Tetragonal Au2MnF6 from first principles

The starting structure is that of Li2VF6 (P42/mnm), with V replaced by Mn, and Li replaced by Au.

Method
VASP relaxed the atoms and the lattice in PBE+U, with PBE PAW potentials (F, Mn_pv, Au), a 520 eV cutoff, Gaussian smearing of 0.05 eV, U = 3.9 eV on Mn d and 5×5×2 k-points along the computed cell's own vectors. r2SCAN was run once at that geometry, with no U, from the same starting spins. The spins are collinear and spin–orbit coupling is left out, so no moment has an orbital part. An atom's moment is the part within a sphere round it, so the atoms' moments needn't add up to the cell's. In a test, such moments on V to Ni lay typically 0.2 to 0.4 μB from measured ordered moments. In a test, a search of spin orders like the one below ended with antiparallel spins for three in four known antiferromagnets, and with parallel ones for seven in eight ferromagnets.

Computing times, on virtual CPUs of a shared server
Method | k-points | Work | Runs | Total CPU time
PBE+U (VASP) | 5×5×2 | 1 cell of 18 atoms, relaxed | 6 | 3.3 h
r2SCAN (VASP) | 5×5×2 | 1 cell of 18 atoms, fixed geometry | 1 | 76 min
A total includes any relaxation, mostly from another method's geometry, and further runs for band edges, spin states, other properties or references, whose cells and meshes can differ.

A machine-learned potential finds that the relaxed structure, once disturbed, distorts and gains about 27 meV per atom or more. In a metal, r2SCAN tends to overstate moments. The PBE+U formation energy is against the pure elements, each relaxed by the same method but with no U on Mn. It includes the fitted corrections of Wang et al. (2021) that the Materials Project uses: −0.462 eV for each F and −1.668 eV for each Mn. In a test on known compounds, such values lay typically 0.05 eV per atom from measured enthalpies, and over 0.18 in one case of ten. It doesn't show whether the crystal is stable against other compounds.

Structure
The crystal is tetragonal, P42/mnm (No. 136), with a = 5.034 Å, c = 10.962 Å. These and the sites are of the conventional cell, and the computed one has 18 atoms.

Element | Site | Position | Spin moment in PBE+U (μB) | Spin moment in r2SCAN (μB)
F | 8j | 0.2990, 0.2990, 0.3577 | −0.06 | −0.04
F | 4f | 0.2633, 0.2633, 0 | −0.08 | −0.05
Mn | 2a | 0, 0, 0 | 4.15 | 3.97
Au | 4e | 0, 0, 0.3415 | −0.43 | −0.42

Results
Property | Method and value
Net spin moment of the 18-atom cell | PBE+U gives 6.00 μB, r2SCAN gives 6.00 μB
Formation energy | PBE+U gives −1.686 eV/atom
Volume | PBE+U gives 15.43 Å³ per atom

In PBE+U the state given has antiparallel spins that don't cancel, and no gap or one of under 0.1 eV. Its spins started with sizes of 5 μB on Mn. The crystal was first relaxed from a start with parallel spins, and one other pattern of signs was then tried at that geometry. The first state is the one given. The other had antiparallel spins that cancel, and lay 3 meV per atom of Mn above it. So small a difference leaves the true order open. The relaxation kept the symmetry of the atoms and their starting spins. Any distortions of under 0.02 Å were then averaged out.